Relaxed structures: CoNiSi

In CoNiSi, every Co atom was replaced by Ru, Pd or Ir. Each began in the structure of CoNiSi, and the atoms and the lattice relaxed within its symmetry.

IrNiSi (F-43m), held on the lattice of CoNiSi, relaxed in LDA:
{"group": "F-43m", "cell": {"a": 5.235}, "sites": [["Ir", "4d", 0.25, 0.25, 0.75], ["Ni", "4a", 0, 0, 0], ["Si", "4c", 0.25, 0.25, 0.25]]}
